Relaxed structures: La2Zn3GaGe4

In La2Zn3GaGe4, one La atom in 6 was replaced by K, Sr or Ba. All runs used one cell of 30 atoms, in which the atoms and the lattice relaxed.

La2Zn3GaGe4 (C222), relaxed in PBEsol:
{"group": "C222", "cell": {"a": 6.387, "b": 6.445, "c": 9.571}, "sites": [["Ga", "2b", 0, 0.5, 0], ["Ge", "2c", 0, 0.5, 0.5], ["Ge", "2d", 0, 0, 0.5], ["Ge", "4k", 0.25, 0.25, 0.8737], ["La", "4k", 0.25, 0.25, 0.2547], ["Zn", "2a", 0, 0, 0], ["Zn", "4k", 0.25, 0.25, 0.6208]]}

La2Zn3GaGe4 (C222), relaxed in r2SCAN:
{"group": "C222", "cell": {"a": 6.445, "b": 6.519, "c": 9.654}, "sites": [["Ga", "2b", 0, 0.5, 0], ["Ge", "2c", 0, 0.5, 0.5], ["Ge", "2d", 0, 0, 0.5], ["Ge", "4k", 0.25, 0.25, 0.8741], ["La", "4k", 0.25, 0.25, 0.2565], ["Zn", "2a", 0, 0, 0], ["Zn", "4k", 0.25, 0.25, 0.6207]]}

K substituting for La in La2Zn3GaGe4 (C222), 1 in 6, relaxed in PBEsol:
30
Lattice="-4.4979 4.465 0 0 0 -9.8284 -4.514 -8.9462 0" pbc="T T T"
Zn -4.509 -4.476 -9.827
Zn -4.506 0.015 -9.825
Zn -4.495 4.445 -9.825
Ge -6.746 -4.456 -8.557
Ge -2.272 -4.496 -8.557
Ge -2.252 -0.003 -8.581
La -4.517 -6.717 -7.305
La -4.5 -2.234 -7.305
K -4.501 2.23 -7.345
Zn -6.774 -4.485 -6.114
Zn -6.741 -0.002 -6.114
Zn -2.252 -0.003 -6.134
Ge -4.519 -8.911 -4.905
Ge -6.729 -6.715 -4.897
Ge -4.509 -4.476 -4.909
Ge -6.758 -2.243 -4.894
Ge -2.289 -2.237 -4.897
Ge -4.498 -0.041 -4.905
Zn -4.507 -6.702 -3.683
Zn -4.51 -2.25 -3.683
Zn -4.501 2.23 -3.732
La -6.772 -4.483 -2.514
La -6.743 -0.003 -2.514
La -2.252 -0.003 -2.514
Ge -4.52 -6.713 -1.267
Ge -4.497 -2.239 -1.267
Ge -4.501 2.23 -1.318
Ga -6.758 -2.243 -0.026
Ga -2.244 -2.247 -0.006
Ga -2.259 2.242 -0.006

K substituting for La in La2Zn3GaGe4 (C222), 1 in 6, relaxed in r2SCAN:
30
Lattice="-4.5496 4.5042 0 0 0 -9.9033 -4.5649 -9.0236 0" pbc="T T T"
Zn -4.56 -4.514 -9.897
Zn -4.551 0.021 -9.896
Zn -4.553 4.478 -9.896
Ge -6.825 -4.492 -8.629
Ge -2.295 -4.537 -8.629
Ge -2.277 -0.003 -8.647
K -4.552 2.25 -7.395
La -4.577 -6.782 -7.343
La -4.542 -2.246 -7.343
Zn -6.856 -4.523 -6.161
Zn -6.813 -0.002 -6.161
Zn -2.277 -0.003 -6.175
Ge -4.568 -8.982 -4.943
Ge -6.802 -6.767 -4.936
Ge -4.56 -4.514 -4.948
Ge -6.835 -2.262 -4.928
Ge -2.317 -2.261 -4.936
Ge -4.551 -0.046 -4.943
Zn -4.552 2.25 -3.769
Zn -4.561 -6.758 -3.711
Zn -4.558 -2.271 -3.711
La -2.277 -0.003 -2.556
La -6.851 -4.52 -2.545
La -6.818 -0.004 -2.545
Ge -4.574 -6.77 -1.269
Ge -4.545 -2.259 -1.269
Ge -4.552 2.25 -1.327
Ga -6.835 -2.262 -0.029
Ga -2.262 -2.264 -0.007
Ga -2.292 2.259 -0.007

Sr substituting for La in La2Zn3GaGe4 (C222), 1 in 6, relaxed in PBEsol:
30
Lattice="-4.5232 4.5093 0 0 0 -9.7024 -4.5191 -9.0145 0" pbc="T T T"
Ga -6.782 -2.252 -9.697
Ge -6.772 -4.507 -8.463
Ge -2.269 -4.506 -8.463
Ge -2.261 0.001 -8.479
La -4.518 -6.764 -7.215
La -4.523 -2.249 -7.215
Sr -4.523 2.255 -7.241
Zn -6.786 -4.515 -6.028
Zn -2.255 -4.498 -6.028
Zn -2.261 0.001 -6.037
Ge -4.52 -8.995 -4.842
Ge -6.759 -6.763 -4.835
Ge -4.52 -4.507 -4.848
Ge -6.782 -2.252 -4.849
Ge -2.282 -2.25 -4.835
Ge -4.521 -0.018 -4.842
Zn -4.508 -6.754 -3.659
Zn -4.533 -2.259 -3.659
Zn -4.523 2.255 -3.676
La -6.786 -4.513 -2.478
La -6.779 0.009 -2.478
La -2.261 0.001 -2.477
Ge -4.523 2.255 -1.259
Ge -4.501 -6.76 -1.241
Ge -4.54 -2.253 -1.241
Ga -6.768 -6.759 -0.018
Zn -4.52 -4.507 -0.004
Ga -2.273 -2.254 -0.018
Zn -4.527 0.009 -0.005
Zn -4.518 4.501 -0.005

Sr substituting for La in La2Zn3GaGe4 (C222), 1 in 6, relaxed in r2SCAN:
30
Lattice="-4.5693 4.5546 0 0 0 -9.786 -4.5608 -9.1006 0" pbc="T T T"
Ga -6.848 -2.272 -9.775
Ge -2.283 0.001 -8.553
Ge -6.838 -4.553 -8.541
Ge -2.289 -4.545 -8.541
La -4.564 -6.832 -7.26
La -4.564 -2.266 -7.26
Sr -4.568 2.279 -7.297
Zn -6.853 -4.56 -6.08
Zn -2.274 -4.538 -6.08
Zn -2.283 0.001 -6.087
Ge -4.56 -9.081 -4.885
Ge -6.823 -6.826 -4.878
Ge -4.564 -4.549 -4.887
Ge -6.848 -2.272 -4.891
Ge -2.305 -2.272 -4.878
Ge -4.567 -0.017 -4.885
Zn -4.55 -6.821 -3.69
Zn -4.577 -2.277 -3.69
Zn -4.568 2.279 -3.71
La -6.852 -4.556 -2.513
La -2.275 -4.541 -2.513
La -2.283 0.001 -2.518
Ge -4.568 2.279 -1.266
Ge -4.539 -6.826 -1.247
Ge -4.588 -2.272 -1.247
Ga -6.83 -6.827 -0.018
Zn -4.564 -4.549 -0.003
Ga -2.297 -2.271 -0.018
Zn -4.57 0.015 -0.003
Zn -4.566 4.543 -0.003

Ba substituting for La in La2Zn3GaGe4 (C222), 1 in 6, relaxed in PBEsol:
30
Lattice="-4.5355 4.5194 0 0 0 -9.7169 -4.5402 -9.0438 0" pbc="T T T"
Zn -4.539 -4.523 -9.715
Ge -6.788 -4.507 -8.479
Ge -2.289 -4.538 -8.479
Ge -2.269 -0.001 -8.506
Ba -4.536 2.259 -7.278
La -4.539 -6.783 -7.224
La -4.538 -2.263 -7.224
Zn -6.805 -4.519 -6.03
Zn -2.273 -4.527 -6.03
Zn -2.269 -0.001 -6.035
Ge -4.539 -4.523 -4.85
Ge -4.538 -9.009 -4.835
Ge -6.773 -6.78 -4.83
Ge -6.806 -2.263 -4.845
Ge -2.305 -2.266 -4.83
Ge -4.54 -0.037 -4.835
Zn -4.529 -6.773 -3.66
Zn -4.548 -2.272 -3.66
Zn -4.536 2.259 -3.68
La -6.811 -4.524 -2.478
La -6.801 -0.002 -2.478
La -2.269 -0.001 -2.483
Ge -4.536 2.259 -1.256
Ge -4.519 -6.773 -1.247
Ge -4.558 -2.273 -1.247
Zn -4.536 -9.029 -0.026
Ga -6.776 -6.776 -0.027
Ga -6.806 -2.263 0.001
Ga -2.302 -2.27 -0.027
Zn -4.542 -0.016 -0.026

Ba substituting for La in La2Zn3GaGe4 (C222), 1 in 6, relaxed in r2SCAN:
30
Lattice="-4.5877 4.57 0 0 0 -9.8097 -4.5779 -9.1303 0" pbc="T T T"
Zn -4.581 -4.564 -9.804
Ge -2.31 -4.585 -8.565
Ge -6.852 -4.542 -8.565
Ge -2.292 0.002 -8.591
La -4.582 -6.849 -7.272
La -4.58 -2.278 -7.272
Ba -4.586 2.287 -7.344
Zn -6.87 -4.557 -6.087
Zn -2.292 -4.57 -6.087
Zn -2.292 0.002 -6.088
Ge -4.572 -9.089 -4.88
Ge -6.831 -6.839 -4.876
Ge -4.581 -4.564 -4.893
Ge -6.875 -2.279 -4.889
Ge -2.332 -2.288 -4.876
Ge -4.59 -0.038 -4.88
Zn -4.569 -6.837 -3.693
Zn -4.593 -2.29 -3.693
Zn -4.586 2.287 -3.718
La -6.879 -4.566 -2.518
La -6.871 0.009 -2.518
La -2.292 0.002 -2.531
Ge -4.557 -6.837 -1.254
Ge -4.605 -2.291 -1.254
Ge -4.586 2.287 -1.267
Zn -4.577 -9.117 -0.026
Ga -6.834 -6.838 -0.029
Ga -6.875 -2.279 0.001
Ga -2.328 -2.29 -0.029
Zn -4.586 -0.01 -0.026
